Hf2Au3 (I4/mmm)

The starting structure is a calculated one from the Alexandria database (agm003284916).

How was it computed?
We optimised the atoms and lattice with plane-wave r2SCAN in our DFT code, keeping the symmetry. We then ran the hybrid HSE06 (our DFT code) on the result. For comparison we relaxed it with PBEsol (our DFT code) and the machine-learned potential PET-OMat-S.

Computing times, on virtual CPUs of a shared AMD EPYC server
Method | k-points | One run
r2SCAN (our DFT code) | 10×10×10 | 58 s on 1 CPU
r2SCAN (VASP) | 10×10×10 | not given
PBEsol (our DFT code) | 10×10×10 | 36 s on 1 CPU
HSE06 (our DFT code) | 10×10×10 | 79 s on 16 CPUs
HISS (our DFT code) | 10×10×10 | 80 s on 16 CPUs
PET-OMat-S | n/a | under 1 s on 1 CPU
One run is the wall time to compute the 5-atom cell from scratch, at fixed geometry with those k-points, plus any analysis of its bands, orbitals and charges, which differs between methods.

HSE06 tends to make a metal's bands too wide and its moments too large, so a GGA is often nearer to measurement. The density of states is a broadened average over interpolated bands, and can be 20% or more from the value at the Fermi level itself.

Where are the atoms?
The crystal is tetragonal (I4/mmm). Its primitive cell in fractional coordinates:
a, b, c = 3.494, 3.494, 8.094 Å; α, β, γ = 102.47°, 77.53°, 90°
Hf 0.3928 0.6072 0.2144
Hf 0.6072 0.3928 0.7856
Au 0 0 0
Au 0.1996 0.8004 0.6007
Au 0.8004 0.1996 0.3993

What does the calculation predict?
Property | r2SCAN | HSE06 | PBEsol | PET-OMat-S
Formation energy (eV/atom) | −0.540 | n/a | −0.550 | −0.530
Volume per atom (Å³) | 18.82 | n/a | 18.41 | 19.16
Bulk modulus (GPa) | n/a | n/a | 168 | 144
Density of states at E_F (states/eV per atom) | 0.63 | 0.42 | 0.71 | n/a
Highest phonon at Γ (cm⁻¹) | n/a | n/a | 144 | 130

It has no band gap in r2SCAN, and the states at the Fermi level are mainly Hf d. It has none in HSE06 or HISS either.

What is known of its stability?
At 0 K, PBEsol finds no imaginary vibration at the zone centre, though PET-OMat-S finds it unstable, with imaginary vibration in a supercell of 20 atoms (down to 44i cm⁻¹).